Computed properties of CdSnSSe (P-6m2)

The starting structure is that of InSe (P6_3/mmc), with In replaced by equal parts of Cd and Sn and half of the Se replaced by S in one ordered arrangement.

How was it computed?
The geometry is from PBE+D3(BJ) (VASP, 450 eV cutoff) under symmetry constraints. Single-point runs followed with the hybrid HSE06 (VASP). Values from the machine-learned potential PET-OMAD-S+D3(BJ) follow a separate relaxation.

Computing times, on virtual CPUs of a shared server
Method | k-points | One run
PBE+D3(BJ) (VASP) | 8×8×2 | 3 min on 1 CPU
revTPSS (VASP) | 8×8×2 | 28 min on 1 CPU
HSE06 (VASP) | 4×4×1 | 9.7 min on 1 CPU
PET-OMAD-S+D3(BJ) | n/a | under 1 s on 1 CPU
One run is the wall time to compute the 8-atom cell from scratch, at fixed geometry with those k-points, plus any analysis of its bands, orbitals and charges, which differs between methods.

A machine-learned potential finds that this structure, once disturbed, distorts and gains at least 134 meV per atom. The formation energy's elemental references include the S8 molecule.

Where are the atoms?
data_CdSnSSe
_symmetry_space_group_name_H-M 'P-6m2'
_symmetry_Int_Tables_number 187
_cell_length_a 4.143
_cell_length_b 4.143
_cell_length_c 17.232
_cell_angle_alpha 90
_cell_angle_beta 90
_cell_angle_gamma 120
loop_
_atom_site_label
_atom_site_fract_x
_atom_site_fract_y
_atom_site_fract_z
S1 0 0 0.1073
Se1 0.6667 0.3333 0.3051
Cd1 0.6667 0.3333 0.1314
Sn1 0 0 0.3888

Cd has 3 S at 2.43 and 1 Se at 2.99 Å; Sn has 3 Se at 2.79 Å.

What is known of its stability?
At 0 K, PET-OMAD-S+D3(BJ) finds a vibration that is very soft or unstable.

What does the calculation predict?
Property | PBE+D3(BJ) | HSE06 | PET-OMAD-S+D3(BJ)
Band gap (eV) | 0.02 | 0.36 | n/a
Formation energy (eV/atom) | −0.325 | n/a | −0.275
Volume per atom (Å³) | 32.02 | n/a | 30.31

The PBE+D3(BJ) gap is so narrow that the bands may be crossed or inverted.